Monoclinic Li2CuVS3Se from first principles

This crystal was modelled from Ag3VS3Se (R3m) by replacing Ag by Cu, then replacing 66.7% of the Cu by Li in an ordered pattern.

The geometry is from HSE06 (420 eV cutoff) under symmetry constraints. Values from r2SCAN, r2SCAN+SOC and the machine-learned potential MACE-MPA-0 follow a separate relaxation.

Computing times, on virtual CPUs of a shared AMD EPYC server
Method | k-points | One run
HSE06 | 5×5×5 | 1.8 min on 2 CPUs
r2SCAN | 5×5×5 | 71 s on 1 CPU
r2SCAN+SOC | 5×5×5 | 2.2 min on 1 CPU
HSEsol | 3×3×3 | 69 s on 1 CPU
MACE-MPA-0 | n/a | under 1 s on 1 CPU
One run is the wall time to compute the 8-atom cell from scratch, at fixed geometry with those k-points, plus any analysis of its bands, orbitals and charges, which differs between methods. Semilocal runs correct the energies, forces and stresses of HSEsol for a coarse k-mesh, and a single run's time leaves them out.

The formation energy's elemental references include the S8 molecule.

The crystal is monoclinic, Cm (No. 8), with a = 8.415 Å, b = 8.644 Å, c = 5.441 Å, β = 92.0°. Its sites are S 4b (0.166, 0.205, 0.946), 2a (0.960, 0, 0.386); V 2a (0.169, 0, 0.170); Se 2a (0.396, 0, 0.413); Li 4b (0.419, 0.255, 0.164); Cu 2a (0.166, 0, 0.673).

Band gap (eV): HSE06 gives 2.30, r2SCAN gives 1.37, r2SCAN+SOC gives 1.37
Formation energy (eV/atom): HSE06 gives −1.039, r2SCAN gives −1.064, r2SCAN+SOC gives −1.064, MACE-MPA-0 gives −0.908
Volume per atom (Å³): HSE06 gives 24.72, r2SCAN gives 24.18, r2SCAN+SOC gives 24.18, MACE-MPA-0 gives 25.36
Bulk modulus (GPa): MACE-MPA-0 gives 16
Harmonic-mean electron mass (m_e): r2SCAN gives 2.095, r2SCAN+SOC gives 2.097
Shear modulus (GPa): MACE-MPA-0 gives 9

In HSE06 the gap is indirect.

At 0 K, HSE06 finds no imaginary vibration at the zone centre. Its HSE06 energy of mixing from Cu3VS3Se and Li3VS3Se in the R3m structure is −4 meV/atom.